Relaxed structures: Zr4NbZn3

The amount of Na in Zr4NbZn3 was varied, by putting it in place of one Zr atom (next to 4 Nb, 4 Zn and 6 Zr) in cells of 32, 16 and 8 atoms. In each cell the atoms and the lattice relaxed.

Zr4NbZn3 (P4/mmm), relaxed in r2SCAN (our DFT code):
{"group": "P4/mmm", "cell": {"a": 3.387, "c": 13.218}, "sites": [["Nb", "1c", 0.5, 0.5, 0], ["Zn", "1d", 0.5, 0.5, 0.5], ["Zn", "2h", 0.5, 0.5, 0.2526], ["Zr", "2g", 0, 0, 0.1277], ["Zr", "2g", 0, 0, 0.3764]]}

Zr4NbZn3 (P4/mmm), relaxed in optB88-vdW (SIESTA):
{"group": "P4/mmm", "cell": {"a": 3.417, "c": 12.944}, "sites": [["Nb", "1c", 0.5, 0.5, 0], ["Zn", "1d", 0.5, 0.5, 0.5], ["Zn", "2h", 0.5, 0.5, 0.2535], ["Zr", "2g", 0, 0, 0.1278], ["Zr", "2g", 0, 0, 0.3769]]}

Na substituting for Zr (next to 4 Nb, 4 Zn and 6 Zr) in Zr4NbZn3 (P4/mmm), 6.25% Na, relaxed in PBEsol (our DFT code):
{"group": "I4mm", "cell": {"a": 6.723, "c": 26.064}, "sites": [["Na", "2a", 0, 0, 0.0694], ["Nb", "8c", 0.2456, 0.2456, 0.4986], ["Zn", "8c", 0.2454, 0.2454, 0.6259], ["Zn", "8c", 0.249, 0.249, 0.7505], ["Zn", "8c", 0.2492, 0.2492, 0.374], ["Zr", "2a", 0, 0, 0.1883], ["Zr", "2a", 0, 0, 0.3107], ["Zr", "2a", 0, 0, 0.4335], ["Zr", "2a", 0, 0, 0.5585], ["Zr", "2a", 0, 0, 0.6884], ["Zr", "2a", 0, 0, 0.8119], ["Zr", "2a", 0, 0, 0.9342], ["Zr", "4b", 0, 0.5, 0.0645], ["Zr", "4b", 0, 0.5, 0.1892], ["Zr", "4b", 0, 0.5, 0.313], ["Zr", "4b", 0, 0.5, 0.4377]]}

Na substituting for Zr (next to 4 Nb, 4 Zn and 6 Zr) in Zr4NbZn3 (P4/mmm), 6.25% Na, relaxed in r2SCAN (our DFT code) (doubtful: this method may have relaxed the cell to another structure than the given one):
{"group": "I4mm", "cell": {"a": 6.646, "c": 27.556}, "sites": [["Na", "2a", 0, 0, 0.0766], ["Nb", "8c", 0.2346, 0.2346, 0.9995], ["Zn", "8c", 0.2412, 0.2412, 0.628], ["Zn", "8c", 0.2424, 0.2424, 0.3717], ["Zn", "8c", 0.2492, 0.2492, 0.2503], ["Zr", "2a", 0, 0, 0.1877], ["Zr", "2a", 0, 0, 0.3098], ["Zr", "2a", 0, 0, 0.4355], ["Zr", "2a", 0, 0, 0.5598], ["Zr", "2a", 0, 0, 0.6897], ["Zr", "2a", 0, 0, 0.8102], ["Zr", "2a", 0, 0, 0.9252], ["Zr", "4b", 0, 0.5, 0.0656], ["Zr", "4b", 0, 0.5, 0.1897], ["Zr", "4b", 0, 0.5, 0.3123], ["Zr", "4b", 0, 0.5, 0.4361]]}

Na substituting for Zr (next to 4 Nb, 4 Zn and 6 Zr) in Zr4NbZn3 (P4/mmm), 6.25% Na, relaxed in HSE06 (our DFT code) (doubtful: it relaxed to a cell whose proportions differ from the given one's by over 8%):
{"group": "I4mm", "cell": {"a": 6.64, "c": 27.819}, "sites": [["Na", "2a", 0, 0, 0.0772], ["Nb", "8c", 0.2311, 0.2311, 0.9995], ["Zn", "8c", 0.2417, 0.2417, 0.3715], ["Zn", "8c", 0.2424, 0.2424, 0.6283], ["Zn", "8c", 0.2498, 0.2498, 0.7503], ["Zr", "2a", 0, 0, 0.1881], ["Zr", "2a", 0, 0, 0.3098], ["Zr", "2a", 0, 0, 0.4364], ["Zr", "2a", 0, 0, 0.5595], ["Zr", "2a", 0, 0, 0.6893], ["Zr", "2a", 0, 0, 0.8104], ["Zr", "2a", 0, 0, 0.9247], ["Zr", "4b", 0, 0.5, 0.0647], ["Zr", "4b", 0, 0.5, 0.1895], ["Zr", "4b", 0, 0.5, 0.3124], ["Zr", "4b", 0, 0.5, 0.4368]]}

Na substituting for Zr (next to 4 Nb, 4 Zn and 6 Zr) in Zr4NbZn3 (P4/mmm), 12.5% Na, relaxed in PBEsol (our DFT code):
16
Lattice="-3.0258 3.0258 0 -3.0258 -3.0258 0 3.0258 0 16.0167" pbc="T T T"
Nb -1.513 -1.513 0.029
Nb -1.513 1.513 0.029
Zr -3.026 0 2.098
Na 0 0 2.311
Zn -1.513 -1.513 4.128
Zn -1.513 1.513 4.128
Zr -3.026 0 6.08
Zr 0 0 6.057
Zn -1.513 -1.513 7.996
Zn -1.513 1.513 7.996
Zr -3.026 0 9.932
Zr 0 0 9.93
Zn -1.513 -1.513 11.854
Zn -1.513 1.513 11.854
Zr -3.026 0 13.831
Zr 0 0 13.865

Na substituting for Zr (next to 4 Nb, 4 Zn and 6 Zr) in Zr4NbZn3 (P4/mmm), 25% Na, relaxed in PBEsol (our DFT code):
8
Lattice="2.9606 0 0 0 2.9606 0 0 0 17.3278" pbc="T T T"
Na 0 0 2.451
Zn 1.48 1.48 4.809
Zr 0 0 6.743
Zn 1.48 1.48 8.739
Zr 0 0 10.727
Zn 1.48 1.48 12.716
Zr 0 0 14.794
Nb 1.48 1.48 16.997

Na substituting for Zr (next to 4 Nb, 4 Zn and 6 Zr) in Zr4NbZn3 (P4/mmm), 25% Na, relaxed in r2SCAN (our DFT code):
8
Lattice="3.0176 0 0 0 3.0176 0 0 0 17.242" pbc="T T T"
Na 0 0 2.481
Zn 1.509 1.509 4.803
Zr 0 0 6.702
Zn 1.509 1.509 8.696
Zr 0 0 10.67
Zn 1.509 1.509 12.633
Zr 0 0 14.702
Nb 1.509 1.509 16.903

Na substituting for Zr (next to 4 Nb, 4 Zn and 6 Zr) in Zr4NbZn3 (P4/mmm), 25% Na, relaxed in HSE06 (our DFT code):
8
Lattice="3.0383 0 0 0 3.0383 0 0 0 17.257" pbc="T T T"
Na 0 0 2.433
Zn 1.519 1.519 4.838
Zr 0 0 6.733
Zn 1.519 1.519 8.719
Zr 0 0 10.698
Zn 1.519 1.519 12.638
Zr 0 0 14.717
Nb 1.519 1.519 16.879

Na substituting for Zr (next to 4 Nb, 4 Zn and 6 Zr) in Zr4NbZn3 (P4/mmm), 25% Na, relaxed in optB88-vdW (SIESTA):
8
Lattice="2.9692 0 0 0 2.9692 0 0 0 17.592" pbc="T T T"
Na 0 0 2.496
Zn 1.485 1.485 4.804
Zr 0 0 6.806
Zn 1.485 1.485 8.855
Zr 0 0 10.9
Zn 1.485 1.485 12.939
Zr 0 0 15.061
Nb 1.485 1.485 17.303
